Relaxed structures: Cu4HfZrSe6

A uniaxial stress strained Cu4HfZrSe6 along [010]. Positive strain is tensile. Indices refer to the conventional cell of the ordered crystal (Pm). The atoms and the rest of the lattice relaxed, so that the only stress is the imposed one.

Cu4HfZrSe6 (Pm), -1.6% uniaxial strain along [010], relaxed in r2SCAN+D3(BJ) (VASP):
{"group": "Pm", "cell": {"a": 7.001, "b": 3.696, "c": 9.981, "beta": 100.55}, "sites": [["Cu", "1a", 0.4129, 0, 0.9196], ["Cu", "1a", 0.9417, 0, 0.5757], ["Cu", "1b", 0.0571, 0.5, 0.4222], ["Cu", "1b", 0.5862, 0.5, 0.0834], ["Hf", "1a", 0.7553, 0, 0.2935], ["Se", "1a", 0.0619, 0, 0.8246], ["Se", "1a", 0.277, 0, 0.5037], ["Se", "1a", 0.413, 0, 0.1669], ["Se", "1b", 0.5904, 0.5, 0.8379], ["Se", "1b", 0.7191, 0.5, 0.4913], ["Se", "1b", 0.937, 0.5, 0.1751], ["Zr", "1b", 0.2484, 0.5, 0.7061]]}

Cu4HfZrSe6 (Pm), -1.6% uniaxial strain along [010], relaxed in rev-vdW-DF2 (VASP):
{"group": "Pm", "cell": {"a": 7.043, "b": 3.709, "c": 9.998, "beta": 100.8}, "sites": [["Cu", "1a", 0.4143, 0, 0.919], ["Cu", "1a", 0.9425, 0, 0.576], ["Cu", "1b", 0.0569, 0.5, 0.422], ["Cu", "1b", 0.5847, 0.5, 0.0837], ["Hf", "1a", 0.7562, 0, 0.2929], ["Se", "1a", 0.0606, 0, 0.8266], ["Se", "1a", 0.2807, 0, 0.5049], ["Se", "1a", 0.4102, 0, 0.1686], ["Se", "1b", 0.5926, 0.5, 0.8356], ["Se", "1b", 0.7161, 0.5, 0.4908], ["Se", "1b", 0.9383, 0.5, 0.173], ["Zr", "1b", 0.2469, 0.5, 0.7068]]}

Cu4HfZrSe6 (Pm), -0.8% uniaxial strain along [010], relaxed in r2SCAN+D3(BJ) (VASP):
{"group": "Pm", "cell": {"a": 6.982, "b": 3.726, "c": 9.969, "beta": 100.67}, "sites": [["Cu", "1a", 0.4148, 0, 0.9192], ["Cu", "1a", 0.9412, 0, 0.5753], ["Cu", "1b", 0.0578, 0.5, 0.4225], ["Cu", "1b", 0.584, 0.5, 0.084], ["Hf", "1a", 0.7565, 0, 0.2932], ["Se", "1a", 0.0621, 0, 0.8246], ["Se", "1a", 0.2768, 0, 0.5041], ["Se", "1a", 0.4127, 0, 0.1668], ["Se", "1b", 0.5906, 0.5, 0.8381], ["Se", "1b", 0.7195, 0.5, 0.4909], ["Se", "1b", 0.9367, 0.5, 0.175], ["Zr", "1b", 0.2473, 0.5, 0.7063]]}

Cu4HfZrSe6 (Pm), -0.8% uniaxial strain along [010], relaxed in rev-vdW-DF2 (VASP):
{"group": "Pm", "cell": {"a": 7.022, "b": 3.739, "c": 9.984, "beta": 100.88}, "sites": [["Cu", "1a", 0.4156, 0, 0.9184], ["Cu", "1a", 0.9415, 0, 0.5757], ["Cu", "1b", 0.0577, 0.5, 0.4224], ["Cu", "1b", 0.5835, 0.5, 0.0841], ["Hf", "1a", 0.7578, 0, 0.2925], ["Se", "1a", 0.0602, 0, 0.8269], ["Se", "1a", 0.2804, 0, 0.5056], ["Se", "1a", 0.4105, 0, 0.1685], ["Se", "1b", 0.5924, 0.5, 0.8356], ["Se", "1b", 0.7163, 0.5, 0.4902], ["Se", "1b", 0.9387, 0.5, 0.1729], ["Zr", "1b", 0.2453, 0.5, 0.7072]]}

Cu4HfZrSe6 (Pm), +0.8% uniaxial strain along [010], relaxed in r2SCAN+D3(BJ) (VASP):
{"group": "Pm", "cell": {"a": 6.944, "b": 3.786, "c": 9.939, "beta": 100.78}, "sites": [["Cu", "1a", 0.4173, 0, 0.9182], ["Cu", "1a", 0.9389, 0, 0.5747], ["Cu", "1b", 0.0594, 0.5, 0.4231], ["Cu", "1b", 0.5822, 0.5, 0.0849], ["Hf", "1a", 0.76, 0, 0.2926], ["Se", "1a", 0.0612, 0, 0.825], ["Se", "1a", 0.276, 0, 0.5051], ["Se", "1a", 0.4138, 0, 0.1667], ["Se", "1b", 0.5898, 0.5, 0.838], ["Se", "1b", 0.7199, 0.5, 0.4899], ["Se", "1b", 0.9377, 0.5, 0.1747], ["Zr", "1b", 0.2438, 0.5, 0.707]]}

Cu4HfZrSe6 (Pm), +0.8% uniaxial strain along [010], relaxed in rev-vdW-DF2 (VASP):
{"group": "Pm", "cell": {"a": 6.979, "b": 3.799, "c": 9.96, "beta": 101.01}, "sites": [["Cu", "1a", 0.4174, 0, 0.9175], ["Cu", "1a", 0.9395, 0, 0.5748], ["Cu", "1b", 0.0599, 0.5, 0.4231], ["Cu", "1b", 0.5815, 0.5, 0.085], ["Hf", "1a", 0.7612, 0, 0.2918], ["Se", "1a", 0.0589, 0, 0.827], ["Se", "1a", 0.2801, 0, 0.5069], ["Se", "1a", 0.4112, 0, 0.1683], ["Se", "1b", 0.5916, 0.5, 0.8359], ["Se", "1b", 0.7168, 0.5, 0.489], ["Se", "1b", 0.9399, 0.5, 0.1728], ["Zr", "1b", 0.2419, 0.5, 0.708]]}

Cu4HfZrSe6 (Pm), +1.6% uniaxial strain along [010], relaxed in r2SCAN+D3(BJ) (VASP):
{"group": "Pm", "cell": {"a": 6.918, "b": 3.817, "c": 9.927, "beta": 100.82}, "sites": [["Cu", "1a", 0.4176, 0, 0.9178], ["Cu", "1a", 0.9375, 0, 0.5744], ["Cu", "1b", 0.061, 0.5, 0.4234], ["Cu", "1b", 0.5817, 0.5, 0.0853], ["Hf", "1a", 0.7622, 0, 0.2922], ["Se", "1a", 0.06, 0, 0.8252], ["Se", "1a", 0.276, 0, 0.5058], ["Se", "1a", 0.4145, 0, 0.1666], ["Se", "1b", 0.5891, 0.5, 0.8381], ["Se", "1b", 0.7201, 0.5, 0.4892], ["Se", "1b", 0.9389, 0.5, 0.1745], ["Zr", "1b", 0.2415, 0.5, 0.7074]]}

Cu4HfZrSe6 (Pm), +1.6% uniaxial strain along [010], relaxed in rev-vdW-DF2 (VASP):
{"group": "Pm", "cell": {"a": 6.955, "b": 3.829, "c": 9.945, "beta": 101.08}, "sites": [["Cu", "1a", 0.4184, 0, 0.917], ["Cu", "1a", 0.9385, 0, 0.5744], ["Cu", "1b", 0.0611, 0.5, 0.4234], ["Cu", "1b", 0.5804, 0.5, 0.0854], ["Hf", "1a", 0.763, 0, 0.2914], ["Se", "1a", 0.0582, 0, 0.8272], ["Se", "1a", 0.28, 0, 0.5076], ["Se", "1a", 0.4116, 0, 0.1682], ["Se", "1b", 0.5913, 0.5, 0.836], ["Se", "1b", 0.7171, 0.5, 0.4884], ["Se", "1b", 0.9406, 0.5, 0.1725], ["Zr", "1b", 0.2399, 0.5, 0.7084]]}

Cu4HfZrSe6 (Pm), +1.6% uniaxial strain along [010], other dimensions held, relaxed in r2SCAN+D3(BJ) (VASP):
{"group": "Pm", "cell": {"a": 6.964, "b": 3.817, "c": 9.955, "beta": 100.75}, "sites": [["Cu", "1a", 0.4172, 0, 0.9178], ["Cu", "1a", 0.9391, 0, 0.574], ["Cu", "1b", 0.0596, 0.5, 0.4236], ["Cu", "1b", 0.5821, 0.5, 0.0854], ["Hf", "1a", 0.7613, 0, 0.2926], ["Se", "1a", 0.0617, 0, 0.8243], ["Se", "1a", 0.2747, 0, 0.5054], ["Se", "1a", 0.4162, 0, 0.1666], ["Se", "1b", 0.5873, 0.5, 0.8382], ["Se", "1b", 0.7212, 0.5, 0.4896], ["Se", "1b", 0.9371, 0.5, 0.1753], ["Zr", "1b", 0.2425, 0.5, 0.7071]]}

Cu4HfZrSe6 (Pm), +1.6% uniaxial strain along [010], other dimensions held, relaxed in rev-vdW-DF2 (VASP):
{"group": "Pm", "cell": {"a": 7.001, "b": 3.829, "c": 9.971, "beta": 100.94}, "sites": [["Cu", "1a", 0.4173, 0, 0.9169], ["Cu", "1a", 0.9397, 0, 0.5744], ["Cu", "1b", 0.0598, 0.5, 0.4236], ["Cu", "1b", 0.5816, 0.5, 0.0855], ["Hf", "1a", 0.7625, 0, 0.2918], ["Se", "1a", 0.0595, 0, 0.8265], ["Se", "1a", 0.2785, 0, 0.5071], ["Se", "1a", 0.4139, 0, 0.1683], ["Se", "1b", 0.589, 0.5, 0.8359], ["Se", "1b", 0.7183, 0.5, 0.4888], ["Se", "1b", 0.9394, 0.5, 0.1733], ["Zr", "1b", 0.2405, 0.5, 0.708]]}
